Relaxed structures: TlGaTe2

Films of TlGaTe2 with (101) faces were cut to different thicknesses. Each has the bulk's composition, and bare surfaces. The in-plane lattice was held at the bulk's, and all atoms relaxed.

The (101) surface of TlGaTe2 (I4/mcm), 5.3 Å film, relaxed in PBEsol (VASP):
8
Lattice="6.8033 0 0 -1.6821 6.5921 0 0 0 16.4327" pbc="T T F"
Te 1.184 2.952 6.601
Te 4.536 5.453 6.871
Tl 4.007 1.225 7.18
Ga 0.447 0.951 8.151
Ga -0.372 4.276 8.282
Tl 2.871 4.002 9.253
Te 0.66 6.367 9.562
Te 5.694 2.275 9.832

The (101) surface of TlGaTe2 (I4/mcm), 7.9 Å film, relaxed in PBEsol (VASP):
12
Lattice="6.8033 0 0 -1.6821 6.5921 0 0 0 19.0608" pbc="T T F"
Te 1.02 2.77 6.389
Tl 4.732 1.946 6.8
Te 4.271 5.437 7.331
Ga -0.013 4.792 7.371
Te 1.009 6.365 9.17
Ga 0.068 0.01 9.53
Tl 2.575 3.238 9.53
Te 5.993 2.493 9.891
Ga 4.721 1.113 11.69
Te 4.287 5.424 11.73
Tl 0.79 5.008 12.261
Te 2.507 1.615 12.672

The (101) surface of TlGaTe2 (I4/mcm), 10.5 Å film, relaxed in PBEsol (VASP):
16
Lattice="6.8033 0 0 -1.6821 6.5921 0 0 0 21.6889" pbc="T T F"
Te 1.045 2.831 6.377
Tl 4.774 1.925 6.794
Te 4.271 5.42 7.341
Ga -0.01 4.828 7.394
Te 1.038 6.405 9.159
Tl 2.537 3.243 9.395
Ga 0.085 -0.001 9.547
Te 5.967 2.451 9.936
Te 4.35 5.39 11.753
Ga 5.111 1.249 12.142
Tl 0.977 4.598 12.294
Te 2.476 1.436 12.53
Te 6.046 2.42 14.348
Ga 3.524 3.012 14.294
Tl -1.26 5.916 14.894
Te 2.469 5.01 15.312
